Relaxed structures: Hf2ZrTiO8

Biaxial strain was applied to Hf2ZrTiO8 in the (001) plane. Positive strain is tensile. Indices refer to the conventional cell of the ordered crystal (C222). On the tetragonal axes of the simpler crystal in which Ti and Zr aren't told apart, (001) is of the type {110}. The atoms and the rest of the lattice relaxed, so that the only stress is the imposed one.

Hf2ZrTiO8 (C222), +1.2% biaxial strain in the (001) plane, relaxed in PBEsol (Quantum ESPRESSO):
{"group": "C222", "cell": {"a": 5.629, "b": 10.454, "c": 5.489}, "sites": [["Hf", "4k", 0.25, 0.25, 0.2549], ["O", "4g", 0, 0.2014, 0], ["O", "4h", 0, 0.3045, 0.5], ["O", "8l", 0.2424, 0.4554, 0.2592], ["Ti", "2c", 0, 0.5, 0.5], ["Zr", "2a", 0, 0, 0]]}

Hf2ZrTiO8 (C222), +2.4% biaxial strain in the (001) plane, relaxed in PBEsol (Quantum ESPRESSO):
{"group": "C222", "cell": {"a": 5.695, "b": 10.577, "c": 5.407}, "sites": [["Hf", "4k", 0.25, 0.25, 0.2548], ["O", "4g", 0, 0.1998, 0], ["O", "4h", 0, 0.3053, 0.5], ["O", "8l", 0.2418, 0.454, 0.2589], ["Ti", "2c", 0, 0.5, 0.5], ["Zr", "2a", 0, 0, 0]]}

Hf2ZrTiO8 (C222), +3.6% biaxial strain in the (001) plane, relaxed in PBEsol (Quantum ESPRESSO):
{"group": "C222", "cell": {"a": 5.762, "b": 10.701, "c": 5.326}, "sites": [["Hf", "4k", 0.25, 0.25, 0.2547], ["O", "4g", 0, 0.1983, 0], ["O", "4h", 0, 0.306, 0.5], ["O", "8l", 0.2414, 0.4527, 0.2586], ["Ti", "2c", 0, 0.5, 0.5], ["Zr", "2a", 0, 0, 0]]}

Hf2ZrTiO8 (C222), +3.6% biaxial strain in the (001) plane, other dimensions held, relaxed in PBEsol (Quantum ESPRESSO):
{"group": "C222", "cell": {"a": 5.762, "b": 10.701, "c": 5.571}, "sites": [["Hf", "4k", 0.25, 0.25, 0.255], ["O", "4g", 0, 0.1991, 0], ["O", "4h", 0, 0.3051, 0.5], ["O", "8l", 0.2421, 0.453, 0.2592], ["Ti", "2c", 0, 0.5, 0.5], ["Zr", "2a", 0, 0, 0]]}
